Relaxed structures: Zr5Pb3Sb

One point defect at a time was put into Zr5Pb3Sb: Pb-on-Zr antisite (8-fold site); Zr vacancy (7-fold site); Zr-on-Pb antisite. The perfect cell has 36 atoms. Its lattice was held, and the atoms relaxed.

Zr5Pb3Sb (P63/mcm), relaxed in r2SCAN+rVV10:
{"group": "P6_3/mcm", "cell": {"a": 8.875, "c": 6.029}, "sites": [["Pb", "6g", 0, 0.3879, 0.25], ["Sb", "2b", 0, 0, 0], ["Zr", "4d", "1/3", "2/3", 0], ["Zr", "6g", 0, 0.2778, 0.75]]}

A neutral Pb-on-Zr antisite (8-fold site) in Zr5Pb3Sb (P63/mcm), 36-atom cell, relaxed in r2SCAN:
{"group": "P312", "cell": {"a": 8.907, "c": 12.11}, "sites": [["Pb", "1c", "1/3", "2/3", 0], ["Pb", "6l", 0.003, 0.3897, 0.3761], ["Pb", "6l", 0.3929, 0.0159, 0.8699], ["Sb", "1a", 0, 0, 0], ["Sb", "1b", 0, 0, 0.5], ["Sb", "2g", 0, 0, 0.2478], ["Zr", "1d", "1/3", "2/3", 0.5], ["Zr", "1e", "2/3", "1/3", 0], ["Zr", "1f", "2/3", "1/3", 0.5], ["Zr", "2h", "1/3", "2/3", 0.2434], ["Zr", "2i", "2/3", "1/3", 0.256], ["Zr", "6l", 0.0068, 0.2818, 0.1233], ["Zr", "6l", 0.2775, 0.0017, 0.6259]]}

A neutral Pb-on-Zr antisite (8-fold site) in Zr5Pb3Sb (P63/mcm), 36-atom cell, relaxed in PBEsol:
{"group": "P312", "cell": {"a": 8.819, "c": 11.981}, "sites": [["Pb", "1c", "1/3", "2/3", 0], ["Pb", "6l", 0.0026, 0.3882, 0.376], ["Pb", "6l", 0.3914, 0.0152, 0.8699], ["Sb", "1a", 0, 0, 0], ["Sb", "1b", 0, 0, 0.5], ["Sb", "2g", 0, 0, 0.2482], ["Zr", "1d", "1/3", "2/3", 0.5], ["Zr", "1e", "2/3", "1/3", 0], ["Zr", "1f", "2/3", "1/3", 0.5], ["Zr", "2h", "1/3", "2/3", 0.2444], ["Zr", "2i", "2/3", "1/3", 0.2557], ["Zr", "6l", 0.0061, 0.282, 0.1234], ["Zr", "6l", 0.2781, 0.0013, 0.6257]]}

A neutral Pb-on-Zr antisite (8-fold site) in Zr5Pb3Sb (P63/mcm), 36-atom cell, relaxed in r2SCAN+rVV10:
{"group": "P312", "cell": {"a": 8.875, "c": 12.058}, "sites": [["Pb", "1c", "1/3", "2/3", 0], ["Pb", "6l", 0.0029, 0.3893, 0.3761], ["Pb", "6l", 0.3924, 0.0158, 0.87], ["Sb", "1a", 0, 0, 0], ["Sb", "1b", 0, 0, 0.5], ["Sb", "2g", 0, 0, 0.2477], ["Zr", "1d", "1/3", "2/3", 0.5], ["Zr", "1e", "2/3", "1/3", 0], ["Zr", "1f", "2/3", "1/3", 0.5], ["Zr", "2h", "1/3", "2/3", 0.2435], ["Zr", "2i", "2/3", "1/3", 0.2559], ["Zr", "6l", 0.0069, 0.2824, 0.1231], ["Zr", "6l", 0.2778, 0.0016, 0.6259]]}

A neutral Zr vacancy (7-fold site) in Zr5Pb3Sb (P63/mcm), 36-atom cell, relaxed in r2SCAN:
{"group": "Amm2", "cell": {"a": 12.11, "b": 15.428, "c": 8.907}, "sites": [["Pb", "2a", 0, 0, 0.5941], ["Pb", "2b", 0.5, 0, 0.6054], ["Pb", "4c", 0.2482, 0, 0.3875], ["Pb", "4d", 0, 0.1898, 0.199], ["Pb", "4e", 0.5, 0.1943, 0.1937], ["Pb", "8f", 0.2496, 0.1933, 0.8052], ["Sb", "4c", 0.1211, 0, 0.0141], ["Sb", "4c", 0.3728, 0, 0.9952], ["Zr", "2b", 0.5, 0, 0.2707], ["Zr", "4c", 0.2435, 0, 0.7226], ["Zr", "4d", 0, 0.1347, 0.8609], ["Zr", "4e", 0.5, 0.1377, 0.8601], ["Zr", "8f", 0.1252, 0.1696, 0.5034], ["Zr", "8f", 0.2516, 0.1377, 0.1389], ["Zr", "8f", 0.3743, 0.1673, 0.4988]]}

A neutral Zr vacancy (7-fold site) in Zr5Pb3Sb (P63/mcm), 36-atom cell, relaxed in PBEsol:
{"group": "Amm2", "cell": {"a": 11.981, "b": 15.275, "c": 8.819}, "sites": [["Pb", "2a", 0, 0, 0.6069], ["Pb", "2b", 0.5, 0, 0.5936], ["Pb", "4c", 0.2531, 0, 0.3862], ["Pb", "4d", 0, 0.1938, 0.1931], ["Pb", "4e", 0.5, 0.1886, 0.1987], ["Pb", "8f", 0.2503, 0.1927, 0.8059], ["Sb", "4c", 0.127, 0, 0.9956], ["Sb", "4c", 0.3788, 0, 0.0155], ["Zr", "2a", 0, 0, 0.2718], ["Zr", "4c", 0.2562, 0, 0.7221], ["Zr", "4d", 0, 0.1381, 0.8598], ["Zr", "4e", 0.5, 0.1347, 0.8602], ["Zr", "8f", 0.1258, 0.1671, 0.4986], ["Zr", "8f", 0.2481, 0.1385, 0.1388], ["Zr", "8f", 0.3747, 0.1701, 0.5035]]}

A neutral Zr vacancy (7-fold site) in Zr5Pb3Sb (P63/mcm), 36-atom cell, relaxed in r2SCAN+rVV10:
{"group": "Amm2", "cell": {"a": 12.058, "b": 15.372, "c": 8.875}, "sites": [["Pb", "2a", 0, 0, 0.4066], ["Pb", "2b", 0.5, 0, 0.3941], ["Pb", "4c", 0.2478, 0, 0.6127], ["Pb", "4d", 0, 0.1894, 0.8012], ["Pb", "4e", 0.5, 0.1941, 0.8065], ["Pb", "8f", 0.2496, 0.1931, 0.1946], ["Sb", "4c", 0.1209, 0, 0.9851], ["Sb", "4c", 0.3729, 0, 0.0046], ["Zr", "2b", 0.5, 0, 0.7287], ["Zr", "4c", 0.2435, 0, 0.2774], ["Zr", "4d", 0, 0.1347, 0.1397], ["Zr", "4e", 0.5, 0.1379, 0.14], ["Zr", "8f", 0.1252, 0.1697, 0.4968], ["Zr", "8f", 0.2517, 0.138, 0.861], ["Zr", "8f", 0.3743, 0.1672, 0.5012]]}

A neutral Zr-on-Pb antisite in Zr5Pb3Sb (P63/mcm), 36-atom cell, relaxed in r2SCAN:
{"group": "Amm2", "cell": {"a": 12.11, "b": 15.428, "c": 8.907}, "sites": [["Pb", "2b", 0.5, 0, 0.6131], ["Pb", "4c", 0.2404, 0, 0.394], ["Pb", "4d", 0, 0.1916, 0.1944], ["Pb", "4e", 0.5, 0.1938, 0.193], ["Pb", "8f", 0.2524, 0.1965, 0.8062], ["Sb", "4c", 0.1237, 0, 0.9896], ["Sb", "4c", 0.3772, 0, 0.0031], ["Zr", "2a", 0, 0, 0.2692], ["Zr", "2a", 0, 0, 0.6123], ["Zr", "2b", 0.5, 0, 0.2811], ["Zr", "4c", 0.2545, 0, 0.7252], ["Zr", "4d", 0, 0.1425, 0.8603], ["Zr", "4e", 0.5, 0.1395, 0.8609], ["Zr", "8f", 0.1247, 0.1675, 0.5038], ["Zr", "8f", 0.2495, 0.1365, 0.1362], ["Zr", "8f", 0.3764, 0.1657, 0.4997]]}

A neutral Zr-on-Pb antisite in Zr5Pb3Sb (P63/mcm), 36-atom cell, relaxed in PBEsol:
{"group": "Amm2", "cell": {"a": 11.981, "b": 15.275, "c": 8.819}, "sites": [["Pb", "2a", 0, 0, 0.6143], ["Pb", "4c", 0.2582, 0, 0.3924], ["Pb", "4d", 0, 0.1931, 0.1927], ["Pb", "4e", 0.5, 0.1913, 0.1933], ["Pb", "8f", 0.248, 0.1957, 0.8069], ["Sb", "4c", 0.1229, 0, 0.0029], ["Sb", "4c", 0.3759, 0, 0.9912], ["Zr", "2a", 0, 0, 0.2817], ["Zr", "2b", 0.5, 0, 0.2703], ["Zr", "2b", 0.5, 0, 0.6117], ["Zr", "4c", 0.2455, 0, 0.7245], ["Zr", "4d", 0, 0.1398, 0.8606], ["Zr", "4e", 0.5, 0.1416, 0.8586], ["Zr", "8f", 0.1239, 0.1658, 0.5], ["Zr", "8f", 0.2504, 0.1369, 0.1369], ["Zr", "8f", 0.3752, 0.167, 0.5037]]}

A neutral Zr-on-Pb antisite in Zr5Pb3Sb (P63/mcm), 36-atom cell, relaxed in r2SCAN+rVV10:
{"group": "Amm2", "cell": {"a": 12.058, "b": 15.372, "c": 8.875}, "sites": [["Pb", "2b", 0.5, 0, 0.3866], ["Pb", "4c", 0.2406, 0, 0.6066], ["Pb", "4d", 0, 0.1914, 0.8057], ["Pb", "4e", 0.5, 0.1936, 0.8072], ["Pb", "8f", 0.2523, 0.1962, 0.1937], ["Sb", "4c", 0.1237, 0, 0.0105], ["Sb", "4c", 0.3773, 0, 0.9968], ["Zr", "2a", 0, 0, 0.3867], ["Zr", "2a", 0, 0, 0.7306], ["Zr", "2b", 0.5, 0, 0.7185], ["Zr", "4c", 0.2548, 0, 0.2751], ["Zr", "4d", 0, 0.1428, 0.1394], ["Zr", "4e", 0.5, 0.1397, 0.1392], ["Zr", "8f", 0.1248, 0.1675, 0.4964], ["Zr", "8f", 0.2495, 0.1367, 0.8637], ["Zr", "8f", 0.3764, 0.1657, 0.5003]]}
